Relaxed structures: TiAg2Al

Films of TiAg2Al with (110) faces were cut to different thicknesses. Each has the bulk's composition, and bare surfaces. The in-plane lattice was held at the bulk's, and all atoms relaxed.

The (110) surface of TiAg2Al (P4/mmm), 4.2 Å film, spin-polarized, relaxed in r2SCAN:
8
Lattice="7.5142 0 0 0 4.2068 0 0 0 15.0918" pbc="T T F"
Al 0 2.103 6.362
Ag 1.624 0 6.513
Ag 5.89 0 6.513
Ti 3.757 2.103 6.702
Ti 3.757 0 8.39
Ag 1.624 2.103 8.579
Ag 5.89 2.103 8.579
Al 0 0 8.729

The (110) surface of TiAg2Al (P4/mmm), 4.2 Å film, spin-polarized, relaxed in PBEsol:
8
Lattice="7.4107 0 0 0 4.1837 0 0 0 15.0918" pbc="T T F"
Al 0 2.092 6.303
Ag 1.611 0 6.547
Ag 5.8 0 6.547
Ti 3.705 2.092 6.704
Ti 3.705 0 8.388
Ag 1.611 2.092 8.545
Ag 5.8 2.092 8.545
Al 0 0 8.789

The (110) surface of TiAg2Al (P4/mmm), 6.3 Å film, spin-polarized, relaxed in r2SCAN:
12
Lattice="7.5142 0 0 0 4.2068 0 0 0 17.1837" pbc="T T F"
Al 0 2.103 6.364
Ag 1.703 0 6.516
Ag 5.812 0 6.516
Ti 3.757 2.103 6.676
Al 0 0 8.592
Ti 3.757 0 8.592
Ag 1.649 2.103 8.592
Ag 5.865 2.103 8.592
Ti 3.757 2.103 10.507
Ag 1.703 0 10.667
Ag 5.812 0 10.667
Al 0 2.103 10.82

The (110) surface of TiAg2Al (P4/mmm), 6.3 Å film, spin-polarized, relaxed in PBEsol:
12
Lattice="7.4107 0 0 0 4.1837 0 0 0 17.1837" pbc="T T F"
Al 0 2.092 6.3
Ag 1.712 0 6.523
Ag 5.698 0 6.523
Ti 3.705 2.092 6.87
Al 0 0 8.592
Ti 3.705 0 8.592
Ag 1.579 2.092 8.592
Ag 5.831 2.092 8.592
Ti 3.705 2.092 10.314
Ag 1.712 0 10.66
Ag 5.698 0 10.66
Al 0 2.092 10.884

The (110) surface of TiAg2Al (P4/mmm), 8.4 Å film, spin-polarized, relaxed in r2SCAN:
16
Lattice="7.5142 0 0 0 4.2068 0 0 0 19.2755" pbc="T T F"
Al 0 2.103 6.432
Ag 1.697 0 6.507
Ag 5.817 0 6.507
Ti 3.757 2.103 6.606
Ti 3.757 0 8.512
Al 0 0 8.572
Ag 1.746 2.103 8.622
Ag 5.768 2.103 8.622
Ag 1.746 0 10.654
Ag 5.768 0 10.654
Al 0 2.103 10.703
Ti 3.757 2.103 10.764
Ti 3.757 0 12.669
Al 0 0 12.843
Ag 1.697 2.103 12.768
Ag 5.817 2.103 12.768

The (110) surface of TiAg2Al (P4/mmm), 8.4 Å film, spin-polarized, relaxed in PBEsol:
16
Lattice="7.4107 0 0 0 4.1837 0 0 0 19.2755" pbc="T T F"
Al 0 2.092 6.395
Ag 1.69 0 6.531
Ag 5.72 0 6.531
Ti 3.705 2.092 6.619
Ti 3.705 0 8.514
Al 0 0 8.585
Ag 1.73 2.092 8.617
Ag 5.68 2.092 8.617
Ag 1.73 0 10.659
Ag 5.68 0 10.659
Al 0 2.092 10.691
Ti 3.705 2.092 10.761
Ti 3.705 0 12.657
Ag 1.69 2.092 12.744
Ag 5.72 2.092 12.744
Al 0 0 12.88
